Relaxed structures: In3GaP4

In In3GaP4, a fraction x of the In atoms was replaced by Al. Every composition used one cell of 8 atoms with 3 of these sites, and the atoms and the lattice relaxed.

In3GaP4 (Pm), relaxed in SCAN (VASP):
{"group": "Pm", "cell": {"a": 6.7, "b": 4.071, "c": 7.068, "beta": 90.12}, "sites": [["Ga", "1a", 0.9997, 0, 0.1651], ["In", "1a", 0.5033, 0, 0.8389], ["In", "1b", 0.0009, 0.5, 0.6663], ["In", "1b", 0.4944, 0.5, 0.3273], ["P", "1a", 0.122, 0, 0.8501], ["P", "1a", 0.6445, 0, 0.1702], ["P", "1b", 0.1138, 0.5, 0.3183], ["P", "1b", 0.6215, 0.5, 0.6638]]}

AlIn2GaP4 (Pm), relaxed in r2SCAN (our DFT code):
{"group": "Pm", "cell": {"a": 6.596, "b": 3.998, "c": 6.954, "beta": 90.03}, "sites": [["Al", "1a", 0.501, 0, 0.8374], ["Ga", "1a", 0.0001, 0, 0.1621], ["In", "1b", 0.4986, 0.5, 0.3287], ["In", "1b", 0.9979, 0.5, 0.6712], ["P", "1a", 0.1405, 0, 0.8497], ["P", "1a", 0.6403, 0, 0.1504], ["P", "1b", 0.1111, 0.5, 0.32], ["P", "1b", 0.6104, 0.5, 0.6805]]}

AlIn2GaP4 (Pm), relaxed in SCAN (VASP):
{"group": "Pm", "cell": {"a": 6.573, "b": 3.985, "c": 6.943, "beta": 90.01}, "sites": [["Al", "1a", 0.4995, 0, 0.8381], ["Ga", "1a", 0.9988, 0, 0.1613], ["In", "1b", 0, 0.5, 0.668], ["In", "1b", 0.5007, 0.5, 0.3322], ["P", "1a", 0.1387, 0, 0.8478], ["P", "1a", 0.6379, 0, 0.1517], ["P", "1b", 0.1126, 0.5, 0.3185], ["P", "1b", 0.6118, 0.5, 0.6824]]}

Al2InGaP4 (Pm), relaxed in r2SCAN (our DFT code):
{"group": "Pm", "cell": {"a": 6.476, "b": 3.931, "c": 6.814, "beta": 90.1}, "sites": [["Al", "1b", 0.5007, 0.5, 0.6678], ["Al", "1b", 0, 0.5, 0.3372], ["Ga", "1a", 0.9994, 0, 0.8287], ["In", "1a", 0.4973, 0, 0.1652], ["P", "1a", 0.1049, 0, 0.1652], ["P", "1a", 0.6312, 0, 0.8175], ["P", "1b", 0.1303, 0.5, 0.6678], ["P", "1b", 0.6362, 0.5, 0.3505]]}

Al2InGaP4 (Pm), relaxed in SCAN (VASP):
{"group": "Pm", "cell": {"a": 6.46, "b": 3.928, "c": 6.794, "beta": 90.22}, "sites": [["Al", "1b", 0.5013, 0.5, 0.6657], ["Al", "1b", 0.9992, 0.5, 0.3397], ["Ga", "1a", 0.0001, 0, 0.8314], ["In", "1a", 0.4966, 0, 0.1616], ["P", "1a", 0.1046, 0, 0.1688], ["P", "1a", 0.6316, 0, 0.8152], ["P", "1b", 0.1316, 0.5, 0.67], ["P", "1b", 0.6351, 0.5, 0.3476]]}

Al3GaP4 (Pm), relaxed in r2SCAN (our DFT code):
{"group": "Pm", "cell": {"a": 6.351, "b": 3.863, "c": 6.684, "beta": 90.02}, "sites": [["Al", "1a", 0.5, 0, 0.8334], ["Al", "1b", 0.5003, 0.5, 0.3332], ["Al", "1b", 0.9996, 0.5, 0.6669], ["Ga", "1a", 0.999, 0, 0.1666], ["P", "1a", 0.1254, 0, 0.8334], ["P", "1a", 0.625, 0, 0.1667], ["P", "1b", 0.1254, 0.5, 0.3331], ["P", "1b", 0.6254, 0.5, 0.6668]]}

Al3GaP4 (Pm), relaxed in PBEsol (our DFT code):
{"group": "Pm", "cell": {"a": 6.335, "b": 3.857, "c": 6.673, "beta": 90.02}, "sites": [["Al", "1a", 0.5, 0, 0.8335], ["Al", "1b", 0.5003, 0.5, 0.3331], ["Al", "1b", 0.9998, 0.5, 0.6668], ["Ga", "1a", 0.999, 0, 0.1666], ["P", "1a", 0.1252, 0, 0.8338], ["P", "1a", 0.6254, 0, 0.1668], ["P", "1b", 0.1251, 0.5, 0.3327], ["P", "1b", 0.6252, 0.5, 0.6668]]}

Al3GaP4 (Pm), relaxed in SCAN (VASP):
{"group": "Pm", "cell": {"a": 6.34, "b": 3.86, "c": 6.666, "beta": 90.08}, "sites": [["Al", "1a", 0.5001, 0, 0.8354], ["Al", "1b", 0.5, 0.5, 0.3353], ["Al", "1b", 0.9995, 0.5, 0.6652], ["Ga", "1a", 0.9988, 0, 0.1639], ["P", "1a", 0.1259, 0, 0.8305], ["P", "1a", 0.6247, 0, 0.1691], ["P", "1b", 0.1254, 0.5, 0.3313], ["P", "1b", 0.6256, 0.5, 0.6693]]}
